Monoclinic NaLiTaNbTe4 from first principles

This crystal was modelled from NaLiNb2Se4 (P-3m1) by replacing Se by Te, then replacing 50% of the Nb by Ta in an ordered pattern.

How was it computed?
r2SCAN: meta-GGA DFT (VASP), gave the structure
HSE06: hybrid DFT (VASP), at the r2SCAN geometry
PBEsol: plane-wave DFT (VASP), relaxed for itself

Computing times, on virtual CPUs of a shared AMD EPYC server
Method | k-points | One run
r2SCAN (VASP) | 6×6×6 | not given
r2SCAN (GPAW) | 6×6×6 | 52 min on 8 CPUs
PBEsol (VASP) | 6×6×6 | not given
HSE06 (VASP) | 4×4×4 | not given
One run is the wall time to compute the 16-atom cell from scratch, at fixed geometry with those k-points, plus any analysis of its bands, orbitals and charges, which differs between methods.

Spin-orbit coupling is left out of the properties listed below, though the crystal holds Te.

Where are the atoms?
data_NaLiTaNbTe4
_symmetry_space_group_name_H-M 'C2/m'
_symmetry_Int_Tables_number 12
_cell_length_a 31.485
_cell_length_b 3.799
_cell_length_c 6.579
_cell_angle_alpha 90
_cell_angle_beta 102.05
_cell_angle_gamma 90
loop_
_atom_site_label
_atom_site_fract_x
_atom_site_fract_y
_atom_site_fract_z
Li1 0.2507 0 0.2507
Na1 0 0 0
Na2 0 0.5 0.5
Te1 0.0735 0 0.741
Te2 0.5739 0 0.24
Te3 0.8115 0 0.1438
Te4 0.3119 0 0.6464
Ta1 0.1309 0 0.1294
Nb1 0.369 0 0.3675

What does the calculation predict?
Property | Method and value
Band gap (eV) | r2SCAN gives 0.62, HSE06 gives 0.84, PBEsol gives 0.46
Formation energy (eV/atom) | r2SCAN gives −0.709, PBEsol gives −0.612
Volume per atom (Å³) | r2SCAN gives 24.05, PBEsol gives 23.32
Harmonic-mean hole mass (m_e) | r2SCAN gives 0.84, PBEsol gives 0.94

In r2SCAN the gap is indirect; the valence edge is mainly Nb d and Ta d; the conduction edge is mainly Nb d and Ta d.

What is known of its stability?
At 0 K, the machine-learned potential PET-MAD-S 1.6 finds no imaginary vibration in a supercell of 64 atoms.